Relaxed structures: Au

Hydrostatic pressure was applied to Au. The atoms and the lattice relaxed at each pressure.

Au (Fm-3m), at 1.5 GPa, relaxed in PBEsol (Quantum ESPRESSO):
{"group": "Fm-3m", "cell": {"a": 4.068}, "sites": [["Au", "4a", 0, 0, 0]]}

Au (Fm-3m), at 1.5 GPa, relaxed in MS2 (VASP):
{"group": "Fm-3m", "cell": {"a": 4.064}, "sites": [["Au", "4a", 0, 0, 0]]}

Au (Fm-3m), at 1.5 GPa, relaxed in PBE (CP2K):
{"group": "Fm-3m", "cell": {"a": 4.136}, "sites": [["Au", "4a", 0, 0, 0]]}

Au (Fm-3m), at 3 GPa, relaxed in MS2 (VASP):
{"group": "Fm-3m", "cell": {"a": 4.053}, "sites": [["Au", "4a", 0, 0, 0]]}

Au (Fm-3m), at 3 GPa, relaxed in PBE (CP2K):
{"group": "Fm-3m", "cell": {"a": 4.123}, "sites": [["Au", "4a", 0, 0, 0]]}

Au (Fm-3m), at 4.5 GPa, relaxed in PBEsol (Quantum ESPRESSO):
{"group": "Fm-3m", "cell": {"a": 4.048}, "sites": [["Au", "4a", 0, 0, 0]]}

Au (Fm-3m), at 4.5 GPa, relaxed in MS2 (VASP):
{"group": "Fm-3m", "cell": {"a": 4.043}, "sites": [["Au", "4a", 0, 0, 0]]}

Au (Fm-3m), at 4.5 GPa, relaxed in PBE (CP2K):
{"group": "Fm-3m", "cell": {"a": 4.111}, "sites": [["Au", "4a", 0, 0, 0]]}

Au (Fm-3m), at 6 GPa, relaxed in PBE (VASP):
{"group": "Fm-3m", "cell": {"a": 4.103}, "sites": [["Au", "4a", 0, 0, 0]]}

Au (Fm-3m), at 6 GPa, relaxed in MS2 (VASP):
{"group": "Fm-3m", "cell": {"a": 4.033}, "sites": [["Au", "4a", 0, 0, 0]]}
